Relaxed structures: In3GaAlP5

Hydrostatic pressure was applied to In3GaAlP5. The atoms and the lattice relaxed at each pressure.

In3GaAlP5 (Cm), relaxed in r2SCAN (our DFT code):
{"group": "Cm", "cell": {"a": 13.437, "b": 4.041, "c": 9.922, "beta": 119.46}, "sites": [["Al", "2a", 0.4977, 0.5, 0.9919], ["Ga", "2a", 0.4033, 0, 0.6093], ["In", "2a", 0.1007, 0.5, 0.3942], ["In", "2a", 0.2004, 0, 0.8], ["In", "2a", 0.2998, 0.5, 0.2066], ["P", "2a", 0.0904, 0.5, 0.6436], ["P", "2a", 0.1904, 0, 0.0499], ["P", "2a", 0.3124, 0.5, 0.4721], ["P", "2a", 0.4076, 0, 0.8523], ["P", "2a", 0.4974, 0.5, 0.2301]]}

In3GaAlP5 (Cm), relaxed in PBEsol (our DFT code):
{"group": "Cm", "cell": {"a": 13.382, "b": 4.028, "c": 9.883, "beta": 119.48}, "sites": [["Al", "2a", 0.4974, 0.5, 0.9917], ["Ga", "2a", 0.4031, 0, 0.609], ["In", "2a", 0.1008, 0.5, 0.3943], ["In", "2a", 0.2003, 0, 0.8], ["In", "2a", 0.2999, 0.5, 0.2068], ["P", "2a", 0.0906, 0.5, 0.6436], ["P", "2a", 0.1908, 0, 0.05], ["P", "2a", 0.3123, 0.5, 0.4719], ["P", "2a", 0.4073, 0, 0.852], ["P", "2a", 0.4975, 0.5, 0.2306]]}

In3GaAlP5 (Cm), relaxed in rev-vdW-DF2 (CP2K):
{"group": "Cm", "cell": {"a": 13.538, "b": 4.072, "c": 9.996, "beta": 119.47}, "sites": [["Al", "2a", 0.4975, 0.5, 0.9916], ["Ga", "2a", 0.403, 0, 0.609], ["In", "2a", 0.1005, 0.5, 0.3939], ["In", "2a", 0.2009, 0, 0.8006], ["In", "2a", 0.2999, 0.5, 0.2067], ["P", "2a", 0.0906, 0.5, 0.6437], ["P", "2a", 0.1896, 0, 0.0499], ["P", "2a", 0.3123, 0.5, 0.4721], ["P", "2a", 0.4085, 0, 0.8535], ["P", "2a", 0.4972, 0.5, 0.229]]}

In3GaAlP5 (Cm), at 2 GPa, relaxed in r2SCAN (our DFT code):
{"group": "Cm", "cell": {"a": 13.327, "b": 4.007, "c": 9.841, "beta": 119.47}, "sites": [["Al", "2a", 0.4974, 0.5, 0.9914], ["Ga", "2a", 0.4032, 0, 0.6093], ["In", "2a", 0.1007, 0.5, 0.3941], ["In", "2a", 0.2006, 0, 0.8002], ["In", "2a", 0.3, 0.5, 0.2071], ["P", "2a", 0.0903, 0.5, 0.6434], ["P", "2a", 0.1903, 0, 0.05], ["P", "2a", 0.3125, 0.5, 0.4726], ["P", "2a", 0.4077, 0, 0.8522], ["P", "2a", 0.4973, 0.5, 0.2297]]}

In3GaAlP5 (Cm), at 2 GPa, relaxed in PBEsol (our DFT code):
{"group": "Cm", "cell": {"a": 13.269, "b": 3.993, "c": 9.801, "beta": 119.49}, "sites": [["Al", "2a", 0.4972, 0.5, 0.9912], ["Ga", "2a", 0.4031, 0, 0.6089], ["In", "2a", 0.1008, 0.5, 0.3941], ["In", "2a", 0.2006, 0, 0.8002], ["In", "2a", 0.3, 0.5, 0.2073], ["P", "2a", 0.0905, 0.5, 0.6434], ["P", "2a", 0.1907, 0, 0.0502], ["P", "2a", 0.3125, 0.5, 0.4724], ["P", "2a", 0.4073, 0, 0.852], ["P", "2a", 0.4973, 0.5, 0.2302]]}

In3GaAlP5 (Cm), at 2 GPa, relaxed in rev-vdW-DF2 (CP2K):
{"group": "Cm", "cell": {"a": 13.419, "b": 4.033, "c": 9.905, "beta": 119.49}, "sites": [["Al", "2a", 0.003, 0, 0.0089], ["Ga", "2a", 0.0965, 0.5, 0.391], ["In", "2a", 0.2002, 0, 0.7927], ["In", "2a", 0.2988, 0.5, 0.1989], ["In", "2a", 0.3995, 0, 0.6063], ["P", "2a", 0.0032, 0, 0.7715], ["P", "2a", 0.0915, 0.5, 0.1468], ["P", "2a", 0.1875, 0, 0.5272], ["P", "2a", 0.3106, 0.5, 0.95], ["P", "2a", 0.4093, 0, 0.3565]]}

In3GaAlP5 (Cm), at 4 GPa, relaxed in r2SCAN (our DFT code):
{"group": "Cm", "cell": {"a": 13.228, "b": 3.976, "c": 9.769, "beta": 119.48}, "sites": [["Al", "2a", 0.4972, 0.5, 0.991], ["Ga", "2a", 0.4032, 0, 0.6093], ["In", "2a", 0.1007, 0.5, 0.394], ["In", "2a", 0.2008, 0, 0.8004], ["In", "2a", 0.3001, 0.5, 0.2076], ["P", "2a", 0.0902, 0.5, 0.6432], ["P", "2a", 0.1903, 0, 0.05], ["P", "2a", 0.3126, 0.5, 0.473], ["P", "2a", 0.4077, 0, 0.8522], ["P", "2a", 0.4971, 0.5, 0.2293]]}

In3GaAlP5 (Cm), at 4 GPa, relaxed in PBEsol (our DFT code):
{"group": "Cm", "cell": {"a": 13.168, "b": 3.962, "c": 9.727, "beta": 119.49}, "sites": [["Al", "2a", 0.497, 0.5, 0.9908], ["Ga", "2a", 0.403, 0, 0.609], ["In", "2a", 0.1008, 0.5, 0.394], ["In", "2a", 0.2008, 0, 0.8004], ["In", "2a", 0.3002, 0.5, 0.2079], ["P", "2a", 0.0903, 0.5, 0.6432], ["P", "2a", 0.1907, 0, 0.0503], ["P", "2a", 0.3126, 0.5, 0.4729], ["P", "2a", 0.4074, 0, 0.8519], ["P", "2a", 0.4972, 0.5, 0.2297]]}

In3GaAlP5 (Cm), at 4 GPa, relaxed in rev-vdW-DF2 (CP2K):
{"group": "Cm", "cell": {"a": 13.31, "b": 3.999, "c": 9.826, "beta": 119.5}, "sites": [["Al", "2a", 0.4968, 0.5, 0.9906], ["Ga", "2a", 0.4035, 0, 0.6091], ["In", "2a", 0.1005, 0.5, 0.3935], ["In", "2a", 0.2015, 0, 0.8012], ["In", "2a", 0.2999, 0.5, 0.2078], ["P", "2a", 0.0906, 0.5, 0.6433], ["P", "2a", 0.1893, 0, 0.05], ["P", "2a", 0.3127, 0.5, 0.4733], ["P", "2a", 0.4086, 0, 0.8532], ["P", "2a", 0.4966, 0.5, 0.228]]}

In3GaAlP5 (Cm), at 6 GPa, relaxed in r2SCAN (our DFT code):
{"group": "Cm", "cell": {"a": 13.139, "b": 3.948, "c": 9.703, "beta": 119.49}, "sites": [["Al", "2a", 0.0029, 0, 0.0093], ["Ga", "2a", 0.0969, 0.5, 0.3908], ["In", "2a", 0.1998, 0, 0.7919], ["In", "2a", 0.299, 0.5, 0.1994], ["In", "2a", 0.3993, 0, 0.6061], ["P", "2a", 0.003, 0, 0.7711], ["P", "2a", 0.0923, 0.5, 0.1479], ["P", "2a", 0.1873, 0, 0.5266], ["P", "2a", 0.3097, 0.5, 0.9499], ["P", "2a", 0.4099, 0, 0.357]]}

In3GaAlP5 (Cm), at 6 GPa, relaxed in PBEsol (our DFT code):
{"group": "Cm", "cell": {"a": 13.077, "b": 3.934, "c": 9.661, "beta": 119.51}, "sites": [["Al", "2a", 0.4969, 0.5, 0.9904], ["Ga", "2a", 0.403, 0, 0.609], ["In", "2a", 0.1007, 0.5, 0.3938], ["In", "2a", 0.201, 0, 0.8006], ["In", "2a", 0.3003, 0.5, 0.2084], ["P", "2a", 0.0903, 0.5, 0.643], ["P", "2a", 0.1907, 0, 0.0504], ["P", "2a", 0.3128, 0.5, 0.4734], ["P", "2a", 0.4074, 0, 0.8519], ["P", "2a", 0.497, 0.5, 0.2293]]}

In3GaAlP5 (Cm), at 6 GPa, relaxed in rev-vdW-DF2 (CP2K):
{"group": "Cm", "cell": {"a": 13.203, "b": 3.97, "c": 9.759, "beta": 119.5}, "sites": [["Al", "2a", 0.4979, 0.5, 0.9905], ["Ga", "2a", 0.401, 0, 0.6095], ["In", "2a", 0.1003, 0.5, 0.3939], ["In", "2a", 0.2014, 0, 0.8003], ["In", "2a", 0.301, 0.5, 0.2081], ["P", "2a", 0.0891, 0.5, 0.6427], ["P", "2a", 0.1904, 0, 0.05], ["P", "2a", 0.3124, 0.5, 0.473], ["P", "2a", 0.409, 0, 0.8542], ["P", "2a", 0.4975, 0.5, 0.2276]]}
